Tetragonal CdCu4 from first principles

CdCu4 was derived from AuCu4 (I4/m) by replacing Au by Cd.

r2SCAN: meta-GGA DFT (our DFT code), gave the structure
HSE06: hybrid DFT (our DFT code), relaxed for itself
PBEsol: plane-wave DFT (our DFT code), relaxed for itself
PET-OMAD-S: machine-learned potential, relaxed for itself

Computing times, on virtual CPUs of a shared AMD EPYC server
Method | k-points | One run
r2SCAN (our DFT code) | 12×12×12 | 86 s on 1 CPU
PBEsol (our DFT code) | 12×12×12 | 46 s on 1 CPU
SCAN+rVV10 (VASP) | 12×12×12 | not given
r2SCAN+SOC (our DFT code) | 12×12×12 | 85 s on 6 CPUs
HSE06 (our DFT code) | 10×10×10 | 39 s on 8 CPUs
PET-OMAD-S | n/a | under 1 s on 1 CPU
One run is the wall time to compute the 5-atom cell from scratch, at fixed geometry with those k-points, plus any analysis of its bands, orbitals and charges, which differs between methods.

HSE06 tends to make a metal's bands too wide and its moments too large, so a GGA is often nearer to measurement. The density of states is a broadened average over interpolated bands, and can be 20% or more from the value at the Fermi level itself.

data_CdCu4
_symmetry_space_group_name_H-M 'I4/m'
_symmetry_Int_Tables_number 87
_cell_length_a 5.918
_cell_length_b 5.918
_cell_length_c 3.747
_cell_angle_alpha 90
_cell_angle_beta 90
_cell_angle_gamma 90
loop_
_atom_site_label
_atom_site_fract_x
_atom_site_fract_y
_atom_site_fract_z
Cu1 0.191 0.4081 0
Cd1 0 0 0

At 0 K, r2SCAN finds no imaginary vibration at the zone centre. In r2SCAN it is unstable against its elements.

Property | r2SCAN | HSE06 | PBEsol | PET-OMAD-S
Formation energy (eV/atom) | 0.060 | 0.018 | 0.054 | 0.049
Volume per atom (Å³) | 13.12 | 13.68 | 12.91 | 12.93
Bulk modulus (GPa) | n/a | n/a | 139 | 132
Density of states at E_F (states/eV per atom) | 0.28 | 0.23 | 0.29 | n/a
Highest phonon at Γ (cm⁻¹) | 203 | 188 | 208 | 206

It has no band gap in r2SCAN, and the states at the Fermi level are mainly Cu s, Cu d and Cu p. It has none in HSE06 either.